Relaxed structures: MgGeP2

Shear strain was applied to MgGeP2 between [100] and [001]. The strain is the decrease of the right angle between them, in hundredths of a radian. Only the atoms relaxed in the strained cells.

MgGeP2 (I-42d), relaxed in LC-ωPBE+SOC (our DFT code):
{"group": "I-42d", "cell": {"a": 5.708, "c": 10.444}, "sites": [["Ge", "4b", 0, 0, 0.5], ["Mg", "4a", 0, 0, 0], ["P", "8d", 0.2166, 0.75, 0.625]]}

MgGeP2 (I-42d), +0.75% shear strain between [100] and [001], relaxed in HSE06 (our DFT code):
{"group": "C2", "cell": {"a": 12.041, "b": 5.762, "c": 5.762, "beta": 118.16}, "sites": [["Ge", "4c", 0.125, 0.6253, 0.8748], ["Mg", "4c", 0.125, 0.1258, 0.3754], ["P", "2a", 0, 0.405, 0], ["P", "2b", 0, 0.8438, 0.5], ["P", "4c", 0.2497, 0.8745, 0.2191]]}

MgGeP2 (I-42d), +0.75% shear strain between [100] and [001], relaxed in PBEsol (our DFT code):
{"group": "C2", "cell": {"a": 11.984, "b": 5.769, "c": 5.769, "beta": 118.34}, "sites": [["Ge", "4c", 0.125, 0.6252, 0.8747], ["Mg", "4c", 0.125, 0.1259, 0.3754], ["P", "2a", 0, 0.4045, 0], ["P", "2b", 0, 0.8443, 0.5], ["P", "4c", 0.2496, 0.8745, 0.2195]]}

MgGeP2 (I-42d), +0.75% shear strain between [100] and [001], relaxed in r2SCAN (our DFT code):
{"group": "C2", "cell": {"a": 12.043, "b": 5.765, "c": 5.765, "beta": 118.17}, "sites": [["Ge", "4c", 0.125, 0.6252, 0.8747], ["Mg", "4c", 0.125, 0.1258, 0.3753], ["P", "2a", 0, 0.4049, 0], ["P", "2b", 0, 0.844, 0.5], ["P", "4c", 0.2497, 0.8745, 0.2193]]}

MgGeP2 (I-42d), +0.75% shear strain between [100] and [001], relaxed in MS1 (VASP):
{"group": "C2", "cell": {"a": 12.108, "b": 5.752, "c": 5.752, "beta": 117.93}, "sites": [["Ge", "4c", 0.125, 0.6252, 0.8751], ["Mg", "4c", 0.125, 0.1258, 0.3755], ["P", "2a", 0, 0.405, 0], ["P", "2b", 0, 0.8436, 0.5], ["P", "4c", 0.2497, 0.8747, 0.219]]}

MgGeP2 (I-42d), +0.75% shear strain between [100] and [001], relaxed in LC-ωPBE+SOC (our DFT code):
{"group": "C2", "cell": {"a": 11.864, "b": 5.709, "c": 5.709, "beta": 118.33}, "sites": [["Ge", "4c", 0.125, 0.6253, 0.8747], ["Mg", "4c", 0.125, 0.1258, 0.3753], ["P", "2a", 0, 0.4079, 0], ["P", "2b", 0, 0.841, 0.5], ["P", "4c", 0.2497, 0.8744, 0.2163]]}

MgGeP2 (I-42d), +1.5% shear strain between [100] and [001], relaxed in HSE06 (our DFT code):
{"group": "C2", "cell": {"a": 12.004, "b": 5.762, "c": 5.762, "beta": 117.82}, "sites": [["Ge", "4c", 0.125, 0.6255, 0.8745], ["Mg", "4c", 0.125, 0.1267, 0.3757], ["P", "2a", 0, 0.4044, 0], ["P", "2b", 0, 0.8432, 0.5], ["P", "4c", 0.2494, 0.874, 0.2188]]}

MgGeP2 (I-42d), +1.5% shear strain between [100] and [001], relaxed in PBEsol (our DFT code):
{"group": "C2", "cell": {"a": 11.946, "b": 5.769, "c": 5.769, "beta": 118.01}, "sites": [["Ge", "4c", 0.125, 0.6255, 0.8745], ["Mg", "4c", 0.125, 0.1268, 0.3758], ["P", "2a", 0, 0.4038, 0], ["P", "2b", 0, 0.8436, 0.5], ["P", "4c", 0.2493, 0.874, 0.2192]]}

MgGeP2 (I-42d), +1.5% shear strain between [100] and [001], relaxed in r2SCAN (our DFT code):
{"group": "C2", "cell": {"a": 12.005, "b": 5.765, "c": 5.766, "beta": 117.84}, "sites": [["Ge", "4c", 0.125, 0.6255, 0.8745], ["Mg", "4c", 0.125, 0.1267, 0.3757], ["P", "2a", 0, 0.4043, 0], ["P", "2b", 0, 0.8434, 0.5], ["P", "4c", 0.2494, 0.874, 0.219]]}

MgGeP2 (I-42d), +1.5% shear strain between [100] and [001], relaxed in MS1 (VASP):
{"group": "C2", "cell": {"a": 12.071, "b": 5.752, "c": 5.752, "beta": 117.6}, "sites": [["Ge", "4c", 0.125, 0.6253, 0.8751], ["Mg", "4c", 0.125, 0.1267, 0.376], ["P", "2a", 0, 0.4042, 0], ["P", "2b", 0, 0.8429, 0.5], ["P", "4c", 0.2494, 0.8744, 0.2187]]}

MgGeP2 (I-42d), +1.5% shear strain between [100] and [001], relaxed in LC-ωPBE+SOC (our DFT code):
{"group": "C2", "cell": {"a": 11.826, "b": 5.709, "c": 5.709, "beta": 118.0}, "sites": [["Ge", "4c", 0.125, 0.6256, 0.8744], ["Mg", "4c", 0.125, 0.1266, 0.3756], ["P", "2a", 0, 0.4073, 0], ["P", "2b", 0, 0.8405, 0.5], ["P", "4c", 0.2494, 0.8739, 0.216]]}

MgGeP2 (I-42d), +2.25% shear strain between [100] and [001], relaxed in HSE06 (our DFT code):
{"group": "C2", "cell": {"a": 11.966, "b": 5.762, "c": 5.762, "beta": 117.49}, "sites": [["Ge", "4c", 0.125, 0.6258, 0.8743], ["Mg", "4c", 0.125, 0.1275, 0.3761], ["P", "2a", 0, 0.4038, 0], ["P", "2b", 0, 0.8426, 0.5], ["P", "4c", 0.249, 0.8735, 0.2185]]}

MgGeP2 (I-42d), +2.25% shear strain between [100] and [001], relaxed in PBEsol (our DFT code):
{"group": "C2", "cell": {"a": 11.908, "b": 5.769, "c": 5.769, "beta": 117.68}, "sites": [["Ge", "4c", 0.125, 0.6257, 0.8742], ["Mg", "4c", 0.125, 0.1277, 0.3763], ["P", "2a", 0, 0.4032, 0], ["P", "2b", 0, 0.843, 0.5], ["P", "4c", 0.2489, 0.8735, 0.2189]]}

MgGeP2 (I-42d), +2.25% shear strain between [100] and [001], relaxed in r2SCAN (our DFT code):
{"group": "C2", "cell": {"a": 11.967, "b": 5.765, "c": 5.766, "beta": 117.51}, "sites": [["Ge", "4c", 0.125, 0.6257, 0.8742], ["Mg", "4c", 0.125, 0.1275, 0.376], ["P", "2a", 0, 0.4037, 0], ["P", "2b", 0, 0.8428, 0.5], ["P", "4c", 0.2491, 0.8735, 0.2187]]}

MgGeP2 (I-42d), +2.25% shear strain between [100] and [001], relaxed in PBEsol+D3(BJ) (VASP):
{"group": "C2", "cell": {"a": 11.805, "b": 5.733, "c": 5.733, "beta": 117.76}, "sites": [["Ge", "4c", 0.125, 0.6257, 0.8741], ["Mg", "4c", 0.125, 0.1279, 0.3764], ["P", "2a", 0, 0.4007, 0], ["P", "2b", 0, 0.8451, 0.5], ["P", "4c", 0.2488, 0.8735, 0.221]]}

MgGeP2 (I-42d), +2.25% shear strain between [100] and [001], relaxed in MS1 (VASP):
{"group": "C2", "cell": {"a": 12.033, "b": 5.752, "c": 5.752, "beta": 117.26}, "sites": [["Ge", "4c", 0.126, 0.6262, 0.8725], ["Mg", "4c", 0.1243, 0.1271, 0.3734], ["P", "2a", 0, 0.4065, 0], ["P", "2b", 0, 0.8436, 0.5], ["P", "4c", 0.2493, 0.8718, 0.2193]]}

MgGeP2 (I-42d), +2.25% shear strain between [100] and [001], relaxed in LC-ωPBE+SOC (our DFT code):
{"group": "C2", "cell": {"a": 11.789, "b": 5.709, "c": 5.709, "beta": 117.67}, "sites": [["Ge", "4c", 0.125, 0.6259, 0.8741], ["Mg", "4c", 0.125, 0.1274, 0.3759], ["P", "2a", 0, 0.4068, 0], ["P", "2b", 0, 0.8399, 0.5], ["P", "4c", 0.2491, 0.8733, 0.2157]]}
